Relaxed structures: Ga2SiTe

In Ga2SiTe, a fraction x of the Si atoms was replaced by Ge. Every composition used one cell of 8 atoms with 2 of these sites, and the atoms and the lattice relaxed.

Ga2SiTe (I-42d), relaxed in LDA (GPAW):
{"group": "I-42d", "cell": {"a": 5.844, "c": 11.724}, "sites": [["Ga", "8d", 0.2039, 0.75, 0.125], ["Si", "4a", 0, 0, 0], ["Te", "4b", 0, 0, 0.5]]}

Ga2SiTe (I-42d), relaxed in r2SCAN-L (VASP):
{"group": "I-42d", "cell": {"a": 5.904, "c": 11.844}, "sites": [["Ga", "8d", 0.1988, 0.75, 0.125], ["Si", "4a", 0, 0, 0], ["Te", "4b", 0, 0, 0.5]]}

Ga4SiGeTe2 (I-4), relaxed in PBEsol (our DFT code):
{"group": "I-4", "cell": {"a": 5.91, "c": 11.85}, "sites": [["Ga", "8g", 0.2041, 0.7528, 0.1241], ["Ge", "2c", 0, 0.5, 0.25], ["Si", "2a", 0, 0, 0], ["Te", "2b", 0, 0, 0.5], ["Te", "2d", 0, 0.5, 0.75]]}

Ga4SiGeTe2 (I-4), relaxed in LDA (GPAW):
{"group": "I-4", "cell": {"a": 5.865, "c": 11.763}, "sites": [["Ga", "8g", 0.2061, 0.7521, 0.1243], ["Ge", "2c", 0, 0.5, 0.25], ["Si", "2a", 0, 0, 0], ["Te", "2b", 0, 0, 0.5], ["Te", "2d", 0, 0.5, 0.75]]}

Ga4SiGeTe2 (I-4), relaxed in r2SCAN-L (VASP):
{"group": "I-4", "cell": {"a": 5.939, "c": 11.894}, "sites": [["Ga", "8g", 0.2027, 0.7536, 0.1239], ["Ge", "2c", 0, 0.5, 0.25], ["Si", "2a", 0, 0, 0], ["Te", "2b", 0, 0, 0.5], ["Te", "2d", 0, 0.5, 0.75]]}

Ga2GeTe (I-42d), relaxed in LDA (GPAW):
{"group": "I-42d", "cell": {"a": 5.888, "c": 11.803}, "sites": [["Ga", "8d", 0.2083, 0.75, 0.125], ["Ge", "4a", 0, 0, 0], ["Te", "4b", 0, 0, 0.5]]}

Ga2GeTe (I-42d), relaxed in r2SCAN-L (VASP):
{"group": "I-42d", "cell": {"a": 5.972, "c": 11.971}, "sites": [["Ga", "8d", 0.2057, 0.75, 0.125], ["Ge", "4a", 0, 0, 0], ["Te", "4b", 0, 0, 0.5]]}
